Crystal record: SnPt2SSe5 (Cm)

The starting structure is that of PtSe2 (P-3m1), with 1/3 of the Pt replaced by Sn and 1/6 of the Se replaced by S in one ordered arrangement.

VASP relaxed the cell in PBE+D3(BJ), with PBE PAW potentials (S, Se, Sn_d, Pt), a 450 eV cutoff, Gaussian smearing of 0.1 eV.

Computing times, on virtual CPUs of a shared server
Method | k-points | One run
PBE+D3(BJ) (VASP) | 8×6×8 | 4 min on 6 CPUs
One run is the wall time to compute the 9-atom cell from scratch, at fixed geometry with those k-points, plus any analysis of its bands, orbitals and charges, which differs between methods.

The density of states is a broadened average over interpolated bands, and can be 20% or more from the value at the Fermi level itself. The orbitals' densities at the program's own Fermi level add up to more than the PBE+D3(BJ) density of states. Two such values in three are over 10% too low, and some by half. The formation energy's elemental references include the S8 molecule.

{"space_group": "Cm (No. 8)", "abc_angstrom": [19.531, 3.765, 5.19], "angles": [90, 90.36, 90], "sites": [["S", "2a", 0.2131, 0, 0.7689], ["Se", "2a", 0.8941, 0, 0.7063], ["Se", "2a", 0.454, 0, 0.251], ["Se", "2a", 0.7712, 0, 0.2985], ["Se", "2a", 0.5584, 0, 0.7372], ["Se", "2a", 0.1102, 0, 0.247], ["Sn", "2a", 0.3308, 0, 0.0008], ["Pt", "2a", 0.0016, 0, 0.9829], ["Pt", "2a", 0.6667, 0, 0.0074]]}

Property | PBE+D3(BJ)
Formation energy (eV/atom) | −0.399
Volume per atom (Å³) | 21.20
Density of states at E_F (states/eV per atom) | 0.08

It has no band gap in PBE+D3(BJ), and the states at the Fermi level are mainly Se p and Pt d.